Relaxed structures: GeSi3O8

Biaxial strain was applied to GeSi3O8 in the (100) plane. Positive strain is tensile. Indices refer to the conventional cell of the ordered crystal (C2/m). On the tetragonal axes of the simpler crystal in which Si and Ge aren't told apart, (100) is of the type {100}. The atoms and the rest of the lattice relaxed, so that the only stress is the imposed one.

GeSi3O8 (C2/m), relaxed in PBEsol (VASP):
{"group": "C2/m", "cell": {"a": 8.487, "b": 5.474, "c": 4.255, "beta": 90.44}, "sites": [["Ge", "2c", 0, 0, 0.5], ["O", "4i", 0.1538, 0, 0.1786], ["O", "4i", 0.1554, 0.5, 0.1991], ["O", "8j", 0.0994, 0.2617, 0.698], ["Si", "2d", 0, 0.5, 0.5], ["Si", "4e", 0.25, 0.25, 0]]}

GeSi3O8 (C2/m), -1% biaxial strain in the (100) plane, relaxed in PBEsol (VASP):
{"group": "C2/m", "cell": {"a": 8.572, "b": 5.419, "c": 4.213, "beta": 90.42}, "sites": [["Ge", "2c", 0, 0, 0.5], ["O", "4i", 0.1561, 0, 0.1836], ["O", "4i", 0.1575, 0.5, 0.2034], ["O", "8j", 0.0972, 0.2617, 0.7026], ["Si", "2d", 0, 0.5, 0.5], ["Si", "4e", 0.25, 0.25, 0]]}

GeSi3O8 (C2/m), +1% biaxial strain in the (100) plane, relaxed in PBEsol (VASP):
{"group": "C2/m", "cell": {"a": 8.407, "b": 5.528, "c": 4.298, "beta": 90.47}, "sites": [["Ge", "2c", 0, 0, 0.5], ["O", "4i", 0.152, 0, 0.1748], ["O", "4i", 0.1538, 0.5, 0.1959], ["O", "8j", 0.101, 0.2618, 0.6946], ["Si", "2d", 0, 0.5, 0.5], ["Si", "4e", 0.25, 0.25, 0]]}

GeSi3O8 (C2/m), +2% biaxial strain in the (100) plane, relaxed in PBEsol (VASP):
{"group": "C2/m", "cell": {"a": 8.333, "b": 5.583, "c": 4.341, "beta": 90.49}, "sites": [["Ge", "2c", 0, 0, 0.5], ["O", "4i", 0.1506, 0, 0.172], ["O", "4i", 0.1526, 0.5, 0.1936], ["O", "8j", 0.1022, 0.2618, 0.6922], ["Si", "2d", 0, 0.5, 0.5], ["Si", "4e", 0.25, 0.25, 0]]}

GeSi3O8 (C2/m), +2% biaxial strain in the (100) plane, relaxed in r2SCAN (our DFT code):
{"group": "C2/m", "cell": {"a": 8.319, "b": 5.553, "c": 4.329, "beta": 90.5}, "sites": [["Ge", "2c", 0, 0, 0.5], ["O", "4i", 0.1508, 0, 0.1726], ["O", "4i", 0.1526, 0.5, 0.1934], ["O", "8j", 0.1021, 0.2616, 0.6921], ["Si", "2d", 0, 0.5, 0.5], ["Si", "4e", 0.25, 0.25, 0]]}

GeSi3O8 (C2/m), +2% biaxial strain in the (100) plane, other dimensions held, relaxed in PBEsol (VASP):
{"group": "C2/m", "cell": {"a": 8.487, "b": 5.583, "c": 4.341, "beta": 90.45}, "sites": [["Ge", "2c", 0, 0, 0.5], ["O", "4i", 0.1528, 0, 0.1746], ["O", "4i", 0.1545, 0.5, 0.1953], ["O", "8j", 0.1003, 0.2618, 0.6942], ["Si", "2d", 0, 0.5, 0.5], ["Si", "4e", 0.25, 0.25, 0]]}
